Relaxed structures: Mo

Hydrostatic pressure was applied to Mo. The atoms and the lattice relaxed at each pressure.

Mo (Im-3m), at 2.5 GPa, relaxed in PBEsol (Quantum ESPRESSO):
{"group": "Im-3m", "cell": {"a": 3.118}, "sites": [["Mo", "2a", 0, 0, 0]]}

Mo (Im-3m), at 2.5 GPa, relaxed in PBE (VASP):
{"group": "Im-3m", "cell": {"a": 3.152}, "sites": [["Mo", "2a", 0, 0, 0]]}

Mo (Im-3m), at 2.5 GPa, relaxed in r2SCAN (VASP):
{"group": "Im-3m", "cell": {"a": 3.145}, "sites": [["Mo", "2a", 0, 0, 0]]}

Mo (Im-3m), at 5 GPa, relaxed in r2SCAN (VASP):
{"group": "Im-3m", "cell": {"a": 3.135}, "sites": [["Mo", "2a", 0, 0, 0]]}

Mo (Im-3m), at 7.5 GPa, relaxed in PBEsol (Quantum ESPRESSO):
{"group": "Im-3m", "cell": {"a": 3.101}, "sites": [["Mo", "2a", 0, 0, 0]]}

Mo (Im-3m), at 7.5 GPa, relaxed in PBE (VASP):
{"group": "Im-3m", "cell": {"a": 3.133}, "sites": [["Mo", "2a", 0, 0, 0]]}

Mo (Im-3m), at 7.5 GPa, relaxed in r2SCAN (VASP):
{"group": "Im-3m", "cell": {"a": 3.127}, "sites": [["Mo", "2a", 0, 0, 0]]}
